Monoclinic PtAgCu4 from first principles

PtAgCu4 was modelled from NiAgCu4 (Pm; itself made from Cu by substitution) by replacing Ni by Pt.

Method
We optimised the atoms and lattice with plane-wave PBEsol in VASP, keeping the symmetry. For comparison we relaxed it with the machine-learned potential SevenNet-l3i5.

Computing times, on virtual CPUs of a shared server
Method | k-points | One run
PBEsol (VASP) | 8×13×6 | not given
TPSS (Quantum ESPRESSO) | 8×13×6 | 9.1 min on 16 CPUs
SevenNet-l3i5 | n/a | 1.4 s on 1 CPU
One run is the wall time to compute the 6-atom cell from scratch, at fixed geometry with those k-points, plus any analysis of its bands, orbitals and charges, which differs between methods.

The density of states is a broadened average over interpolated bands, and can be 20% or more from the value at the Fermi level itself.

Structure
The crystal is monoclinic (Pm). Its primitive cell in POSCAR format:
PtAgCu4
1.0
4.4224 0 0.2054
0 2.7353 0
0.2883 0 6.4103
Pt Cu Ag
1 4 1
Direct
0.305 0 0.3356
0.0055 0 0.9987
0.4984 0.5 0.005
0.8123 0.5 0.3134
0.1869 0.5 0.6814
0.6919 0 0.6659

Stability
At 0 K, SevenNet-l3i5 finds no imaginary vibration in a supercell of 24 atoms.

Properties
Property | Method and value
Formation energy (eV/atom) | PBEsol gives −0.033, SevenNet-l3i5 gives −0.035
Volume per atom (Å³) | PBEsol gives 12.90, SevenNet-l3i5 gives 13.53
Bulk modulus (GPa) | SevenNet-l3i5 gives 156
Density of states at E_F (states/eV per atom) | PBEsol gives 0.29

It has no band gap in PBEsol, and the states at the Fermi level are mainly Cu d and Pt d. The force field EAM disagrees on the bulk modulus, giving 105 GPa.